Relaxed structures: IrCoGeSi

A uniaxial stress strained IrCoGeSi along [100]. Positive strain is tensile. Indices refer to the conventional cell of the ordered crystal (P21). The atoms and the rest of the lattice relaxed, so that the only stress is the imposed one.

IrCoGeSi (P21), -1.5% uniaxial strain along [100], relaxed in PBE (VASP):
{"group": "P2_1", "cell": {"a": 4.569, "b": 4.811, "c": 4.819, "beta": 91.27}, "sites": [["Co", "2a", 0.1097, 0.1371, 0.1259], ["Ge", "2a", 0.3954, 0.8351, 0.8506], ["Ir", "2a", 0.3717, 0.364, 0.6288], ["Si", "2a", 0.0962, 0.6638, 0.3178]]}

IrCoGeSi (P21), -0.75% uniaxial strain along [100], relaxed in PBE (VASP):
{"group": "P2_1", "cell": {"a": 4.603, "b": 4.795, "c": 4.806, "beta": 91.28}, "sites": [["Co", "2a", 0.1098, 0.1364, 0.1266], ["Ge", "2a", 0.3958, 0.8358, 0.8507], ["Ir", "2a", 0.3708, 0.3642, 0.6287], ["Si", "2a", 0.0949, 0.6636, 0.3179]]}

IrCoGeSi (P21), +0.75% uniaxial strain along [100], relaxed in PBE (VASP):
{"group": "P2_1", "cell": {"a": 4.673, "b": 4.768, "c": 4.78, "beta": 91.25}, "sites": [["Co", "2a", 0.1107, 0.1337, 0.1272], ["Ge", "2a", 0.3972, 0.8373, 0.8508], ["Ir", "2a", 0.3681, 0.3659, 0.6274], ["Si", "2a", 0.0917, 0.6631, 0.3179]]}

IrCoGeSi (P21), +1.5% uniaxial strain along [100], relaxed in PBE (VASP):
{"group": "P2_1", "cell": {"a": 4.708, "b": 4.76, "c": 4.769, "beta": 91.22}, "sites": [["Co", "2a", 0.1119, 0.1315, 0.1268], ["Ge", "2a", 0.3983, 0.838, 0.8509], ["Ir", "2a", 0.3662, 0.3676, 0.6262], ["Si", "2a", 0.0897, 0.6629, 0.3178]]}

IrCoGeSi (P21), +1.5% uniaxial strain along [100], other dimensions held, relaxed in PBE (VASP):
{"group": "P2_1", "cell": {"a": 4.708, "b": 4.78, "c": 4.794, "beta": 91.29}, "sites": [["Co", "2a", 0.1151, 0.1281, 0.1229], ["Ge", "2a", 0.3997, 0.8369, 0.8501], ["Ir", "2a", 0.3638, 0.3701, 0.6234], ["Si", "2a", 0.09, 0.6649, 0.317]]}
